Relaxed structures: LaTiO3

The amount of Cd in LaTiO3 was varied, by putting it in place of one La atom in cells of 40 and 20 atoms. In each cell the atoms and the lattice relaxed.

Cd substituting for La in LaTiO3 (Pnma), 12.5% Cd, relaxed in r2SCAN:
40
Lattice="-5.5426 0 -5.5786 5.5771 0 -5.6126 0.0172 -7.8551 -5.5956" pbc="T T T"
La -0.055 -5.806 -13.958
O 1.26 -7.613 -12.769
O 1.407 -4.205 -12.593
O -1.436 -7.528 -12.51
O 4.053 -7.556 -12.45
O -1.507 -4.227 -12.433
Ti 0.044 -7.846 -11.204
La 2.736 -5.86 -11.166
Ti 0.031 -3.918 -11.176
O -0.165 -1.964 -11.187
Ti 0.031 -0.009 -11.176
La -2.824 -5.923 -11.149
O 0.15 -5.882 -10.869
O 1.535 -3.643 -9.913
O -1.214 -3.882 -9.625
O -1.214 -0.046 -9.625
O -2.841 -5.895 -8.664
O 2.719 -5.888 -8.681
La 0.09 -1.964 -8.492
La -0.072 -5.977 -8.362
Ti -2.772 -3.919 -8.386
Ti 2.792 -3.923 -8.406
Ti 2.792 -0.005 -8.406
O -2.444 -1.964 -8.09
O 2.645 -1.964 -8.054
O 1.243 -4.17 -7.173
O 1.39 -7.578 -6.997
O -1.454 -4.255 -6.915
O -0.063 -1.964 -5.976
Ti 0.027 -3.937 -5.608
La -2.614 -1.964 -5.589
La 2.862 -1.964 -5.614
O 0.133 -5.901 -5.274
O 1.649 -3.791 -4.467
O 1.649 -0.136 -4.467
O -4.043 -0.284 -4.301
O -1.388 -3.912 -4.218
O -1.388 -0.016 -4.218
Cd 0.079 -1.964 -2.789
Ti 2.771 -0.009 -2.807

Cd substituting for La in LaTiO3 (Pnma), 12.5% Cd, relaxed in PBEsol:
40
Lattice="-5.5071 0 -5.5525 5.5253 0 -5.5703 0.0091 -7.8112 -5.5614" pbc="T T T"
La -0.122 -5.79 -13.871
O 1.208 -7.55 -12.712
O 1.334 -4.233 -12.541
O -1.48 -7.494 -12.403
O 3.982 -7.532 -12.354
O -1.534 -4.185 -12.345
O -0.137 -1.953 -11.158
Ti 0.027 -7.804 -11.137
La -2.846 -5.889 -11.089
La 2.67 -5.828 -11.098
Ti 0.011 -3.902 -11.105
Ti 0.011 -0.004 -11.105
O 0.099 -5.856 -10.782
O 1.531 -3.649 -9.877
O -1.207 -3.816 -9.548
O -1.207 -0.09 -9.548
O -2.787 -5.851 -8.628
O 2.729 -5.866 -8.637
Ti 2.755 -3.906 -8.355
La 0.078 -1.953 -8.442
Ti 2.755 0 -8.355
La -0.131 -5.926 -8.309
Ti -2.787 -3.88 -8.335
O -2.4 -1.953 -7.985
O 2.612 -1.953 -8.021
O 1.199 -4.167 -7.151
O 1.325 -7.484 -6.979
O -1.489 -4.222 -6.842
O -0.046 -1.953 -5.945
Ti 0.018 -3.913 -5.576
La 2.865 -1.953 -5.606
La -2.563 -1.953 -5.526
O 0.09 -5.861 -5.22
O 1.654 -3.769 -4.47
O 1.654 -0.137 -4.47
O -3.994 -0.257 -4.306
O -1.341 -3.832 -4.149
O -1.341 -0.073 -4.149
Cd 0.145 -1.953 -2.778
Ti 2.72 -0.026 -2.783

Cd substituting for La in LaTiO3 (Pnma), 12.5% Cd, relaxed in r2SCAN+D3(BJ):
40
Lattice="-5.522 0 -5.5573 5.5647 0 -5.5995 0.0214 -7.826 -5.5784" pbc="T T T"
La -0.032 -5.782 -13.915
O 1.271 -7.6 -12.724
O -1.416 -7.496 -12.476
O 1.421 -4.166 -12.549
O 4.056 -7.524 -12.419
O -1.488 -4.215 -12.398
Ti 0.051 -7.819 -11.169
O -0.166 -1.957 -11.151
La -2.801 -5.899 -11.11
La 2.743 -5.84 -11.131
Ti 0.04 -3.904 -11.143
Ti 0.04 -0.009 -11.143
O 0.171 -5.86 -10.846
O 1.534 -3.623 -9.879
O -1.364 -7.825 -9.786
O -1.208 -3.884 -9.599
O -1.207 -0.029 -9.599
O -2.849 -5.874 -8.627
O 2.695 -5.865 -8.649
La 0.097 -1.957 -8.462
Ti -2.756 -3.905 -8.358
Ti 2.793 -3.907 -8.381
Ti 2.793 -0.006 -8.381
La -0.053 -5.957 -8.336
O -2.426 -1.957 -8.076
O 2.653 -1.957 -8.031
O 1.25 -4.139 -7.146
O 1.4 -7.573 -6.97
O -1.437 -4.243 -6.898
O -0.07 -1.957 -5.954
Ti 0.03 -3.92 -5.591
La -2.618 -1.957 -5.579
La 2.852 -1.957 -5.596
O 0.15 -5.879 -5.267
O 1.641 -3.773 -4.446
O 1.641 -0.14 -4.446
O -4.031 -0.29 -4.279
O -1.386 -3.914 -4.208
Cd 0.071 -1.957 -2.784
Ti 2.766 -0.008 -2.801

Cd substituting for La in LaTiO3 (Pnma), 12.5% Cd, relaxed in HSE06:
40
Lattice="-5.5391 0 -5.5491 5.5633 0 -5.5727 0.0121 -7.8409 -5.5609" pbc="T T T"
O -1.17 -7.797 -15.083
La -0.085 -5.774 -13.865
O 1.219 -7.602 -12.713
O 1.394 -4.164 -12.537
O -1.464 -7.537 -12.41
O 4.019 -7.54 -12.354
O -1.532 -4.221 -12.342
Ti 0.044 -7.835 -11.137
La -2.845 -5.932 -11.071
La 2.707 -5.83 -11.082
Ti 0.015 -3.907 -11.116
Ti 0.015 -0.014 -11.116
O -0.298 -1.96 -11.032
O 0.168 -5.851 -10.83
O 1.554 -3.597 -9.891
O 4.184 -3.959 -9.756
O -1.367 -7.803 -9.744
O -1.182 -3.965 -9.522
O -2.874 -5.898 -8.59
O 2.677 -5.864 -8.602
La 0.127 -1.96 -8.495
Ti 2.792 -7.838 -8.348
La -0.097 -5.987 -8.304
Ti -2.759 -3.923 -8.336
Ti 2.781 -3.91 -8.346
Ti 2.781 -0.01 -8.346
O -2.452 -1.96 -8.134
O 2.623 -1.96 -7.982
O 1.207 -4.159 -7.152
O 1.382 -7.597 -6.976
O -1.477 -4.225 -6.849
O -0.027 -1.96 -5.926
Ti 0.032 -3.926 -5.576
La -2.518 -1.96 -5.598
La 2.788 -1.96 -5.547
O 0.156 -5.91 -5.269
O 1.66 -3.814 -4.436
O 1.66 -0.107 -4.436
O -4.009 -0.324 -4.319
Cd 0.045 -1.96 -2.754

Cd substituting for La in LaTiO3 (Pnma), 25% Cd, relaxed in r2SCAN:
20
Lattice="0.0041 0 5.5168 5.5185 0 0.0042 0 7.8773 0" pbc="T T T"
Ti 0.006 3.97 0
La 2.909 5.908 0.038
Ti 0.006 7.846 0
O 5.438 1.969 0.331
O 1.631 4.058 1.133
O 1.631 7.758 1.133
O 4.389 4.314 1.63
O 4.389 7.502 1.63
O 2.915 1.969 2.446
La 5.371 1.969 2.764
Ti 2.749 3.971 2.764
Cd 0.123 5.908 2.78
Ti 2.749 7.845 2.764
O 2.491 5.908 3.051
O 1.206 0.363 3.962
O 1.206 3.576 3.962
O 3.918 0.171 4.372
O 3.918 3.768 4.372
O 0.06 5.908 5.085
La 2.599 1.969 5.473

Cd substituting for La in LaTiO3 (Pnma), 25% Cd, relaxed in PBEsol:
20
Lattice="0.0076 0 5.4843 5.4859 0 0.0076 0 7.8291 0" pbc="T T T"
Ti 0.006 3.94 0.002
La 2.9 5.872 0.036
Ti 0.006 7.803 0.002
O 5.413 1.957 0.336
O 1.631 4.035 1.12
O 1.631 7.709 1.12
O 4.364 4.279 1.622
O 4.364 7.464 1.622
O 2.892 1.957 2.432
Ti 2.733 3.942 2.749
Ti 2.733 7.802 2.749
La 5.331 1.957 2.757
Cd 0.121 5.872 2.762
O 2.482 5.872 3.041
O 1.202 0.37 3.941
O 1.202 3.545 3.941
O 3.898 0.179 4.349
O 3.898 3.736 4.349
O 0.055 5.872 5.054
La 2.579 1.957 5.444

Cd substituting for La in LaTiO3 (Pnma), 25% Cd, relaxed in r2SCAN+D3(BJ):
20
Lattice="0.006 0 5.4987 5.4974 0 0.0061 0 7.8533 0" pbc="T T T"
Ti 0.005 3.958 0
La 2.89 5.89 0.04
Ti 0.005 7.822 0
O 5.406 1.963 0.325
O 1.625 4.037 1.131
O 1.625 7.743 1.131
O 4.373 4.301 1.626
O 4.373 7.479 1.626
O 2.906 1.963 2.445
La 5.358 1.963 2.752
Ti 2.74 3.959 2.756
Cd 0.12 5.89 2.773
Ti 2.74 7.821 2.756
O 2.48 5.89 3.036
O 1.203 0.359 3.949
O 1.203 3.567 3.949
O 3.904 0.161 4.359
O 3.904 3.765 4.359
O 0.072 5.89 5.075
La 2.598 1.963 5.455

Cd substituting for La in LaTiO3 (Pnma), 25% Cd, relaxed in HSE06:
20
Lattice="0.0072 0 5.5025 5.4995 0 0.0073 0 7.8541 0" pbc="T T T"
La 2.978 5.891 0.036
O 5.445 1.964 0.36
O 1.633 4.086 1.125
O 1.633 7.695 1.125
O 4.379 4.294 1.652
O 4.379 7.487 1.652
O 2.881 1.964 2.411
La 5.31 1.964 2.768
Ti 2.735 3.967 2.766
Cd 0.156 5.891 2.756
Ti 2.735 7.814 2.766
O 2.511 5.891 3.059
O 1.192 0.362 3.93
O 1.192 3.565 3.93
O 3.904 0.207 4.364
O 3.904 3.72 4.364
O 0.046 5.891 5.058
La 2.533 1.964 5.469
Ti 0.013 3.968 5.501
Ti 0.013 7.813 5.501
